Relaxed structures: La2O3

In strained La2O3, one O atom in 18 (6-fold site) was replaced by N or F. All runs used one cell of 30 atoms, in which the atoms and the lattice normal to the strained plane relaxed.

La2O3 (P-3m1), under -1% of biaxial strain in the (0001) plane, relaxed in PBEsol (VASP):
{"group": "P-3m1", "cell": {"a": 3.866, "c": 6.114}, "sites": [["La", "2d", "1/3", "2/3", 0.2457], ["O", "1a", 0, 0, 0], ["O", "2d", "1/3", "2/3", 0.6442]]}

N substituting for O (6-fold site) in La2O3 (P-3m1), under -1% of biaxial strain in the (0001) plane, 1 in 18, spin-polarized, relaxed in PBEsol (VASP):
{"group": "P-31m", "cell": {"a": 6.695, "c": 12.286}, "sites": [["La", "6k", 0, 0.3329, 0.6223], ["La", "6k", 0, 0.3372, 0.1238], ["N", "1a", 0, 0, 0], ["O", "1b", 0, 0, 0.5], ["O", "2c", "1/3", "2/3", 0], ["O", "2d", "1/3", "2/3", 0.5], ["O", "6k", 0, 0.3312, 0.8209], ["O", "6k", 0, 0.3344, 0.3229]]}

F substituting for O (6-fold site) in La2O3 (P-3m1), under -1% of biaxial strain in the (0001) plane, 1 in 18, relaxed in PBEsol (VASP):
{"group": "P-31m", "cell": {"a": 6.695, "c": 12.24}, "sites": [["F", "1a", 0, 0, 0], ["La", "6k", 0, 0.3328, 0.6226], ["La", "6k", 0, 0.3465, 0.1258], ["O", "1b", 0, 0, 0.5], ["O", "2c", "1/3", "2/3", 0], ["O", "2d", "1/3", "2/3", 0.5], ["O", "6k", 0, 0.3218, 0.8248], ["O", "6k", 0, 0.3346, 0.3214]]}
